Relaxed structures: CrAg8

Films of CrAg8 with (001) faces were cut to different thicknesses. Each has the bulk's composition, and bare surfaces. The in-plane lattice was held at the bulk's, and all atoms relaxed.

CrAg8 (I4/mmm), spin-polarized, relaxed in PBEsol:
{"group": "I4/mmm", "cell": {"a": 8.567, "c": 4.057}, "sites": [["Ag", "8h", 0.1654, 0.1654, 0.5], ["Ag", "8i", 0, 0.332, 0], ["Cr", "2a", 0, 0, 0]]}

The (001) surface of CrAg8 (I4/mmm), 4.1 Å film, spin-polarized, relaxed in r2SCAN:
18
Lattice="8.6943 0 0 0 8.6943 0 0 0 15.0296" pbc="T T F"
Ag 1.444 1.444 6.526
Ag 4.347 1.445 6.518
Ag 7.25 1.444 6.526
Ag 1.445 4.347 6.518
Cr 4.347 4.347 6.516
Ag 7.249 4.347 6.518
Ag 4.347 7.249 6.518
Ag 1.444 7.25 6.526
Ag 7.25 7.25 6.526
Cr 0 0 8.514
Ag 2.902 0 8.512
Ag 5.792 0 8.512
Ag 0 2.902 8.512
Ag 2.903 2.903 8.503
Ag 5.791 2.903 8.503
Ag 0 5.792 8.512
Ag 2.903 5.791 8.503
Ag 5.791 5.791 8.503

The (001) surface of CrAg8 (I4/mmm), 4.1 Å film, spin-polarized, relaxed in PBEsol:
18
Lattice="8.566 0 0 0 8.566 0 0 0 15.0296" pbc="T T F"
Ag 1.426 1.426 6.522
Ag 4.283 1.433 6.527
Ag 7.14 1.426 6.522
Ag 1.433 4.283 6.527
Ag 7.133 4.283 6.527
Ag 1.426 7.14 6.522
Ag 4.283 7.133 6.527
Ag 7.14 7.14 6.522
Cr 4.283 4.283 6.573
Cr 0 0 8.456
Ag 2.85 0 8.503
Ag 5.716 0 8.503
Ag 0 2.85 8.503
Ag 2.857 2.857 8.507
Ag 5.709 2.857 8.507
Ag 0 5.716 8.503
Ag 2.857 5.709 8.507
Ag 5.709 5.709 8.507

The (001) surface of CrAg8 (I4/mmm), 6.1 Å film, spin-polarized, relaxed in r2SCAN:
27
Lattice="8.6943 0 0 0 8.6943 0 0 0 17.0591" pbc="T T F"
Ag 1.446 1.446 6.52
Ag 4.347 1.449 6.526
Ag 7.248 1.446 6.52
Ag 1.449 4.347 6.526
Cr 4.347 4.347 6.486
Ag 7.245 4.347 6.526
Ag 1.446 7.248 6.52
Ag 4.347 7.245 6.526
Ag 7.248 7.248 6.52
Cr 0 0 8.53
Ag 2.885 0 8.53
Ag 5.81 0 8.53
Ag 0 2.885 8.53
Ag 2.908 2.908 8.53
Ag 5.786 2.908 8.53
Ag 0 5.81 8.53
Ag 2.908 5.786 8.53
Ag 5.786 5.786 8.53
Ag 1.446 1.446 10.539
Ag 4.347 1.449 10.533
Ag 7.248 1.446 10.539
Ag 1.449 4.347 10.533
Ag 7.245 4.347 10.533
Ag 1.446 7.248 10.539
Ag 4.347 7.245 10.533
Ag 7.248 7.248 10.539
Cr 4.347 4.347 10.573

The (001) surface of CrAg8 (I4/mmm), 6.1 Å film, spin-polarized, relaxed in PBEsol:
27
Lattice="8.566 0 0 0 8.566 0 0 0 17.0591" pbc="T T F"
Ag 1.419 1.419 6.537
Ag 4.283 1.431 6.535
Ag 7.147 1.419 6.537
Ag 1.431 4.283 6.535
Cr 4.283 4.283 6.539
Ag 7.135 4.283 6.535
Ag 1.419 7.147 6.537
Ag 4.283 7.135 6.535
Ag 7.147 7.147 6.537
Cr 0 0 8.53
Ag 2.843 0 8.53
Ag 5.723 0 8.53
Ag 0 2.843 8.53
Ag 2.866 2.866 8.53
Ag 5.7 2.866 8.53
Ag 0 5.723 8.53
Ag 2.866 5.7 8.53
Ag 5.7 5.7 8.53
Ag 1.419 1.419 10.522
Ag 4.283 1.431 10.524
Ag 7.147 1.419 10.522
Ag 1.431 4.283 10.524
Cr 4.283 4.283 10.52
Ag 7.135 4.283 10.524
Ag 1.419 7.147 10.522
Ag 4.283 7.135 10.524
Ag 7.147 7.147 10.522

The (001) surface of CrAg8 (I4/mmm), 8.1 Å film, spin-polarized, relaxed in r2SCAN:
36
Lattice="8.6943 0 0 0 8.6943 0 0 0 19.0887" pbc="T T F"
Ag 1.447 1.447 6.516
Ag 4.347 1.444 6.524
Ag 7.247 1.447 6.516
Ag 1.444 4.347 6.524
Cr 4.347 4.347 6.485
Ag 7.25 4.347 6.524
Ag 1.447 7.247 6.516
Ag 4.347 7.25 6.524
Ag 7.247 7.247 6.516
Cr 0 0 8.498
Ag 2.887 0 8.528
Ag 5.807 0 8.528
Ag 0 2.887 8.528
Ag 2.912 2.912 8.518
Ag 5.783 2.912 8.518
Ag 0 5.807 8.528
Ag 2.912 5.783 8.518
Ag 5.783 5.783 8.518
Ag 1.436 1.436 10.571
Ag 7.259 1.436 10.571
Ag 4.347 1.46 10.561
Ag 1.46 4.347 10.561
Cr 4.347 4.347 10.59
Ag 7.234 4.347 10.561
Ag 4.347 7.234 10.561
Ag 1.436 7.259 10.571
Ag 7.259 7.259 10.571
Cr 0 0 12.604
Ag 2.903 0 12.564
Ag 5.792 0 12.564
Ag 0 2.903 12.564
Ag 2.9 2.9 12.573
Ag 5.795 2.9 12.573
Ag 0 5.792 12.564
Ag 2.9 5.795 12.573
Ag 5.795 5.795 12.573

The (001) surface of CrAg8 (I4/mmm), 8.1 Å film, spin-polarized, relaxed in PBEsol:
36
Lattice="8.566 0 0 0 8.566 0 0 0 19.0887" pbc="T T F"
Ag 1.424 1.424 6.538
Ag 4.283 1.432 6.537
Ag 7.142 1.424 6.538
Ag 1.432 4.283 6.537
Cr 4.283 4.283 6.542
Ag 7.134 4.283 6.537
Ag 1.424 7.142 6.538
Ag 4.283 7.134 6.537
Ag 7.142 7.142 6.538
Cr 0 0 8.502
Ag 2.844 0 8.532
Ag 5.722 0 8.532
Ag 0 2.844 8.532
Ag 2.869 2.869 8.531
Ag 5.697 2.869 8.531
Ag 0 5.722 8.532
Ag 2.869 5.697 8.531
Ag 5.697 5.697 8.531
Ag 1.414 1.414 10.558
Ag 4.283 1.439 10.557
Ag 7.152 1.414 10.558
Ag 1.439 4.283 10.557
Cr 4.283 4.283 10.586
Ag 7.127 4.283 10.557
Ag 4.283 7.127 10.557
Ag 1.414 7.152 10.558
Ag 7.152 7.152 10.558
Cr 0 0 12.547
Ag 2.851 0 12.551
Ag 5.715 0 12.551
Ag 0 2.851 12.551
Ag 2.859 2.859 12.551
Ag 5.707 2.859 12.551
Ag 0 5.715 12.551
Ag 2.859 5.707 12.551
Ag 5.707 5.707 12.551
